Computed properties of Hg2Te2SeS3 (Cm)

This crystal was built from HgTeSe2 (C2/m) by replacing 75% of the Se by S in an ordered pattern.

How was it computed?
Structure relaxed by HSE06+D3 in the program VASP. Relaxed separately: r2SCAN+D3(BJ) (our DFT code) and the machine-learned potential MACE-MPA-0+D3(BJ).

Computing times, on virtual CPUs of a shared AMD EPYC server
Method | k-points | One run
HSE06+D3 (VASP) | 3×3×2 | not given
r2SCAN+D3(BJ) (our DFT code) | 6×6×3 | 1.9 min on 1 CPU
r2SCAN+D4 (VASP) | 6×6×3 | not given
MACE-MPA-0+D3(BJ) | n/a | under 1 s on 1 CPU
One run is the wall time to compute the 8-atom cell from scratch, at fixed geometry with those k-points, plus any analysis of its bands, orbitals and charges, which differs between methods. Semilocal runs correct the energies, forces and stresses of HSE06+D3 (VASP) for a coarse k-mesh, and a single run's time leaves them out.

Spin-orbit coupling is left out of the properties listed below, though the crystal holds Hg and Te. The formation energy's elemental references include the S8 molecule. HSE06+D3 (VASP): In tests on layered crystals, this functional mostly had a layer's own lattice within 1%, but put the layers 2 to 3% too far apart. The HSE06+D3 k-mesh is coarse, which can put its gap about 0.1 eV off.

Where are the atoms?
data_Hg2Te2SeS3
_symmetry_space_group_name_H-M 'Cm'
_symmetry_Int_Tables_number 8
_cell_length_a 14.088
_cell_length_b 3.845
_cell_length_c 7.901
_cell_angle_alpha 90
_cell_angle_beta 103.4
_cell_angle_gamma 90
loop_
_atom_site_label
_atom_site_fract_x
_atom_site_fract_y
_atom_site_fract_z
S1 0.6236 0 0.7753
S2 0.1148 0 0.2703
S3 0.8819 0 0.727
Se1 0.3807 0 0.2228
Te1 0.744 0 0.2508
Te2 0.2521 0 0.75
Hg1 0.9989 0 0.998
Hg2 0.5041 0 0.5059

What does the calculation predict?
Property | Method and value
Band gap (eV) | HSE06+D3 gives 1.21, r2SCAN+D3(BJ) gives 0.66
Formation energy (eV/atom) | r2SCAN+D3(BJ) gives −0.135, MACE-MPA-0+D3(BJ) gives −0.087
Volume per atom (Å³) | HSE06+D3 gives 26.03, r2SCAN+D3(BJ) gives 25.54, MACE-MPA-0+D3(BJ) gives 25.52
Harmonic-mean hole mass (m_e) | r2SCAN+D3(BJ) gives 0.80

In HSE06+D3 the gap is indirect. rVV10 in our DFT code disagrees on the band gap, giving 0.28 eV.

What is known of its stability?
At 0 K, HSE06+D3 finds it unstable, with imaginary vibration at the zone centre (down to 91i cm⁻¹).